Relaxed structures: AgLiIn2Se4

In AgLiIn2Se4, a fraction x of the In atoms was replaced by Al. Every composition used one cell of 8 atoms with 2 of these sites, and the atoms and the lattice relaxed.

AgLiIn2Se4 (I-4), relaxed in WC (GPAW):
{"group": "I-4", "cell": {"a": 6.024, "c": 11.728}, "sites": [["Ag", "2a", 0, 0, 0], ["In", "2b", 0, 0, 0.5], ["In", "2c", 0, 0.5, 0.25], ["Li", "2d", 0, 0.5, 0.75], ["Se", "8g", 0.2448, 0.7471, 0.6277]]}

AgLiIn2Se4 (I-4), relaxed in SOGGA (VASP):
{"group": "I-4", "cell": {"a": 5.992, "c": 11.698}, "sites": [["Ag", "2a", 0, 0, 0], ["In", "2b", 0, 0, 0.5], ["In", "2c", 0, 0.5, 0.25], ["Li", "2d", 0, 0.5, 0.75], ["Se", "8g", 0.2444, 0.7452, 0.6278]]}

AgLiIn2Se4 (I-4), relaxed in PBE0+SOC (our DFT code):
{"group": "I-4", "cell": {"a": 6.086, "c": 11.77}, "sites": [["Ag", "2a", 0, 0, 0], ["In", "2b", 0, 0, 0.5], ["In", "2c", 0, 0.5, 0.25], ["Li", "2d", 0, 0.5, 0.75], ["Se", "8g", 0.2425, 0.7529, 0.6288]]}

AgLiIn2Se4 (I-4), relaxed in rev-vdW-DF2 (CP2K):
{"group": "I-4", "cell": {"a": 6.101, "c": 11.937}, "sites": [["Ag", "2a", 0, 0, 0], ["In", "2b", 0, 0, 0.5], ["In", "2c", 0, 0.5, 0.25], ["Li", "2d", 0, 0.5, 0.75], ["Se", "8g", 0.242, 0.7453, 0.6289]]}

AgLiAl2Se4 (I-4), relaxed in WC (GPAW):
{"group": "I-4", "cell": {"a": 5.895, "c": 10.855}, "sites": [["Ag", "2a", 0, 0, 0], ["Al", "2b", 0, 0, 0.5], ["Al", "2c", 0, 0.5, 0.25], ["Li", "2d", 0, 0.5, 0.75], ["Se", "8g", 0.2241, 0.2444, 0.3716]]}

AgLiAl2Se4 (I-4), relaxed in SOGGA (VASP):
{"group": "I-4", "cell": {"a": 5.86, "c": 10.817}, "sites": [["Ag", "2a", 0, 0, 0], ["Al", "2b", 0, 0, 0.5], ["Al", "2c", 0, 0.5, 0.25], ["Li", "2d", 0, 0.5, 0.75], ["Se", "8g", 0.2261, 0.2439, 0.3714]]}

AgLiAl2Se4 (I-4), relaxed in PBE0+SOC (our DFT code):
{"group": "I-4", "cell": {"a": 5.94, "c": 10.863}, "sites": [["Ag", "2a", 0, 0, 0], ["Al", "2b", 0, 0, 0.5], ["Al", "2c", 0, 0.5, 0.25], ["Li", "2d", 0, 0.5, 0.75], ["Se", "8g", 0.2188, 0.2426, 0.3707]]}
